Computed properties of Pd4Sn3Si5 (P-43m)

This crystal was built from PdSn2 (Fm-3m) by replacing 62.5% of the Sn by Si in an ordered pattern.

r2SCAN: meta-GGA DFT (our DFT code), gave the structure
HSE06: hybrid DFT (our DFT code), relaxed for itself
PBEsol: plane-wave DFT (our DFT code), relaxed for itself
PET-OMat-S: machine-learned potential, relaxed for itself

Computing times, on virtual CPUs of a shared AMD EPYC server
Method | k-points | One run
r2SCAN (our DFT code) | 5×5×5 | 37 s on 1 CPU
r2SCAN (VASP) | 5×5×5 | not given
PBEsol (our DFT code) | 5×5×5 | 31 s on 1 CPU
r2SCAN (our DFT code, second run) | 5×5×5 | 26 s on 1 CPU
mBEEF (VASP) | 5×5×5 | not given
HISS (our DFT code) | 5×5×5 | 83 s on 6 CPUs
HSE06 (our DFT code) | 5×5×5 | 96 s on 6 CPUs
PET-OMat-S | n/a | under 1 s on 1 CPU
PBEsol+DMFT (w2dynamics) | 6×6×6 | not given
One run is the wall time to compute the 12-atom cell from scratch, at fixed geometry with those k-points, plus any analysis of its bands, orbitals and charges, which differs between methods. DMFT's k-points and times are for primitive cells, which can have fewer atoms, and one run covers its bands and all the iterations of its loop.

HSE06 tends to make a metal's bands too wide and its moments too large, so a GGA is often nearer to measurement. The density of states is a broadened average over interpolated bands, and can be 20% or more from the value at the Fermi level itself.

{"space_group": "P-43m (No. 215)", "abc_angstrom": [6.079, 6.079, 6.079], "angles": [90, 90, 90], "sites": [["Pd", "4e", 0.2306, 0.2306, 0.7694], ["Si", "3d", 0, 0, 0.5], ["Si", "1b", 0.5, 0.5, 0.5], ["Sn", "3c", 0, 0.5, 0.5], ["Si", "1a", 0, 0, 0]]}

At 0 K, PBEsol finds it unstable against strain.

Method | Formation energy (eV/atom) | Volume per atom (Å³) | Density of states within 0.4 eV of E_F (states/eV per atom)
r2SCAN | −0.127 | 18.72 | 0.38
HSE06 | −0.212 | 18.60 | 0.35
PBEsol | −0.248 | 18.47 | 0.41
PET-OMat-S | −0.196 | 19.10 | n/a

It has no band gap in r2SCAN. It has none in HISS or HSE06 either. Local-orbital vdW-DF in the program SIESTA disagrees on the volume per atom, giving 20.76 Å³. Dynamical mean-field theory (PBEsol+DMFT in w2dynamics; U = 5.1 eV and J = 0.7 eV on Pd d) describes the paramagnet at 600 K. Such results depend on U and J. The paramagnet is a Fermi liquid. It has a mass enhancement of 1.0 and no large unscreened d moment.